Relaxed structures: CoCuIn2

In CoCuIn2, one Cu atom in 8 was replaced by Zn or Au. All runs used one cell of 32 atoms, in which the atoms and the lattice relaxed.

CoCuIn2 (P4/mmm), spin-polarized, relaxed in r2SCAN+rVV10:
{"group": "P4/mmm", "cell": {"a": 3.192, "c": 6.127}, "sites": [["Co", "1d", 0.5, 0.5, 0.5], ["Cu", "1c", 0.5, 0.5, 0], ["In", "2g", 0, 0, 0.2589]]}

Zn substituting for Cu in CoCuIn2 (P4/mmm), 1 in 8, spin-polarized, relaxed in r2SCAN:
{"group": "I4/mmm", "cell": {"a": 6.462, "c": 24.526}, "sites": [["Co", "4e", 0, 0, 0.1285], ["Co", "4e", 0, 0, 0.3788], ["Co", "8g", 0, 0.5, 0.1251], ["Cu", "2a", 0, 0, 0], ["Cu", "4c", 0, 0.5, 0], ["Cu", "4d", 0, 0.5, 0.25], ["Cu", "4e", 0, 0, 0.2478], ["In", "16m", 0.2448, 0.2448, 0.0655], ["In", "16m", 0.2471, 0.2471, 0.3145], ["Zn", "2b", 0, 0, 0.5]]}

Zn substituting for Cu in CoCuIn2 (P4/mmm), 1 in 8, spin-polarized, relaxed in PBEsol:
{"group": "I4/mmm", "cell": {"a": 6.272, "c": 25.366}, "sites": [["Co", "4e", 0, 0, 0.1293], ["Co", "4e", 0, 0, 0.3785], ["Co", "8g", 0, 0.5, 0.1253], ["Cu", "2a", 0, 0, 0], ["Cu", "4c", 0, 0.5, 0], ["Cu", "4d", 0, 0.5, 0.25], ["Cu", "4e", 0, 0, 0.2467], ["In", "16m", 0.2451, 0.2451, 0.0661], ["In", "16m", 0.2461, 0.2461, 0.3146], ["Zn", "2b", 0, 0, 0.5]]}

Zn substituting for Cu in CoCuIn2 (P4/mmm), 1 in 8, spin-polarized, relaxed in r2SCAN+rVV10:
{"group": "I4/mmm", "cell": {"a": 6.427, "c": 24.424}, "sites": [["Co", "4e", 0, 0, 0.1285], ["Co", "4e", 0, 0, 0.3786], ["Co", "8g", 0, 0.5, 0.1252], ["Cu", "2a", 0, 0, 0], ["Cu", "4c", 0, 0.5, 0], ["Cu", "4d", 0, 0.5, 0.25], ["Cu", "4e", 0, 0, 0.2478], ["In", "16m", 0.2449, 0.2449, 0.0654], ["In", "16m", 0.2471, 0.2471, 0.3144], ["Zn", "2b", 0, 0, 0.5]]}

Au substituting for Cu in CoCuIn2 (P4/mmm), 1 in 8, spin-polarized, relaxed in r2SCAN:
{"group": "I4/mmm", "cell": {"a": 6.431, "c": 24.881}, "sites": [["Au", "2b", 0, 0, 0.5], ["Co", "4e", 0, 0, 0.1294], ["Co", "4e", 0, 0, 0.3758], ["Co", "8g", 0, 0.5, 0.1259], ["Cu", "2a", 0, 0, 0], ["Cu", "4c", 0, 0.5, 0], ["Cu", "4d", 0, 0.5, 0.25], ["Cu", "4e", 0, 0, 0.248], ["In", "16m", 0.2442, 0.2442, 0.0667], ["In", "16m", 0.2476, 0.2476, 0.314]]}

Au substituting for Cu in CoCuIn2 (P4/mmm), 1 in 8, spin-polarized, relaxed in PBEsol:
{"group": "I4/mmm", "cell": {"a": 6.226, "c": 25.846}, "sites": [["Au", "2a", 0, 0, 0], ["Co", "4e", 0, 0, 0.1244], ["Co", "4e", 0, 0, 0.3701], ["Co", "8g", 0, 0.5, 0.1263], ["Cu", "2b", 0, 0, 0.5], ["Cu", "4c", 0, 0.5, 0], ["Cu", "4d", 0, 0.5, 0.25], ["Cu", "4e", 0, 0, 0.253], ["In", "16m", 0.2448, 0.2448, 0.4326], ["In", "16m", 0.2466, 0.2466, 0.1858]]}

Au substituting for Cu in CoCuIn2 (P4/mmm), 1 in 8, spin-polarized, relaxed in r2SCAN+rVV10:
{"group": "I4/mmm", "cell": {"a": 6.399, "c": 24.733}, "sites": [["Au", "2a", 0, 0, 0], ["Co", "4e", 0, 0, 0.1244], ["Co", "4e", 0, 0, 0.3708], ["Co", "8g", 0, 0.5, 0.126], ["Cu", "2b", 0, 0, 0.5], ["Cu", "4c", 0, 0.5, 0], ["Cu", "4d", 0, 0.5, 0.25], ["Cu", "4e", 0, 0, 0.2518], ["In", "16m", 0.2443, 0.2443, 0.4334], ["In", "16m", 0.2477, 0.2477, 0.1861]]}
